Relaxed structures: Ir3Pt

Films of Ir3Pt with (0001) faces were cut to different thicknesses. Each has the bulk's composition, and bare surfaces. The in-plane lattice was held at the bulk's, and all atoms relaxed.

Ir3Pt (P63/mmc), relaxed in PBEsol (Quantum ESPRESSO):
{"group": "P6_3/mmc", "cell": {"a": 5.438, "c": 4.482}, "sites": [["Ir", "6h", 0.1659, 0.3318, 0.25], ["Pt", "2d", "1/3", "2/3", 0.75]]}

The (0001) surface of Ir3Pt (P63/mmc), 4.5 Å film, relaxed in PBEsol (Quantum ESPRESSO):
8
Lattice="5.4383 0 0 -2.7191 4.7097 0 0 0 15.2434" pbc="T T F"
Pt 2.719 3.14 6.421
Ir 1.354 0.788 6.573
Ir 4.084 0.788 6.573
Ir 0 3.134 6.573
Ir 2.719 1.576 8.671
Ir -1.365 3.922 8.671
Ir 1.365 3.922 8.671
Pt 0 1.57 8.823

The (0001) surface of Ir3Pt (P63/mmc), 6.7 Å film, relaxed in PBEsol (Quantum ESPRESSO):
12
Lattice="5.4383 0 0 -2.7191 4.7097 0 0 0 17.4868" pbc="T T F"
Pt 2.719 3.14 6.503
Ir 1.367 0.781 6.558
Ir 4.071 0.781 6.558
Ir 0 3.149 6.558
Pt 0 1.57 8.743
Ir 2.719 1.559 8.743
Ir -1.35 3.93 8.743
Ir 1.35 3.93 8.743
Ir 1.367 0.781 10.929
Ir 4.071 0.781 10.929
Ir 0 3.149 10.929
Pt 2.719 3.14 10.984

The (0001) surface of Ir3Pt (P63/mmc), 9.0 Å film, relaxed in PBEsol (Quantum ESPRESSO):
16
Lattice="5.4383 0 0 -2.7191 4.7097 0 0 0 19.7302" pbc="T T F"
Ir 1.376 0.775 6.549
Ir 4.062 0.775 6.549
Pt 2.719 3.14 6.493
Ir 0 3.159 6.549
Pt 0 1.57 8.754
Ir 2.719 1.563 8.756
Ir -1.354 3.928 8.756
Ir 1.354 3.928 8.756
Ir 1.365 0.782 10.975
Ir 4.073 0.782 10.975
Ir 0 3.147 10.975
Pt 2.719 3.14 10.976
Pt 0 1.57 13.237
Ir 2.719 1.551 13.181
Ir -1.343 3.934 13.181
Ir 1.343 3.934 13.181
